Monoclinic In5N2As2Sb from first principles

The starting structure is that of InAs (F-43m), with 2/5 of the As replaced by N and 1/5 of the As replaced by Sb in one ordered arrangement.

Method
Structure relaxed by r2SCAN in our DFT code. Relaxed separately: PBEsol (our DFT code) and the machine-learned potential PET-MAD-S 1.6.

Computing times, on virtual CPUs of a shared AMD EPYC server
Method | k-points | One run
r2SCAN (our DFT code) | 8×8×8 | 3.1 min on 2 CPUs
r2SCAN (VASP) | 8×8×8 | not given
PBEsol (our DFT code) | 8×8×8 | 2.3 min on 2 CPUs
r2SCAN+rVV10 (our DFT code) | 8×8×8 | 2 min on 2 CPUs
HSE06 (our DFT code) | 8×8×8 | 2.4 min on 16 CPUs
PET-MAD-S 1.6 | n/a | under 1 s on 1 CPU
One run is the wall time to compute the 10-atom cell from scratch, at fixed geometry with those k-points, plus any analysis of its bands, orbitals and charges, which differs between methods.

The hardness isn't simulated, but is estimated as 0.151 times the shear modulus, by Teter's empirical rule. In tests on known covalent crystals, that was typically within 20% of the measured hardness, and at times 50% off. It leaves out the hardening of real samples by alloying, dopants and other defects.

Structure
The crystal is monoclinic (Cm). Its primitive cell in extended XYZ format, in Å:
10
Lattice="0 -4.0414 0 6.6897 2.0207 -0.067 1.7368 -2.0207 8.6251" pbc="T T T"
N 8.407 0 8.526
N 5.589 -2.021 7.008
As 2.922 -2.021 1.288
As 5.981 0 3.351
In 6.32 -4.041 7.841
In 0.315 -2.021 0.969
In 3.445 0 2.829
In 6.338 -2.021 4.965
In 3.369 -2.021 7.059
Sb 2.42 -4.041 5.405

Properties
Formation energy (eV/atom): r2SCAN gives −0.053, PBEsol gives 0.075, PET-MAD-S 1.6 gives −0.064
Volume per atom (Å³): r2SCAN gives 23.37, PBEsol gives 23.07, PET-MAD-S 1.6 gives 23.28
Bulk modulus (GPa): PBEsol gives 70, PET-MAD-S 1.6 gives 72
Vickers hardness estimate (GPa): PBEsol gives 4.0, PET-MAD-S 1.6 gives 4.5

It has no band gap in r2SCAN. It has none in HSE06 either.

Stability
At 0 K, PBEsol finds no imaginary vibration at the zone centre.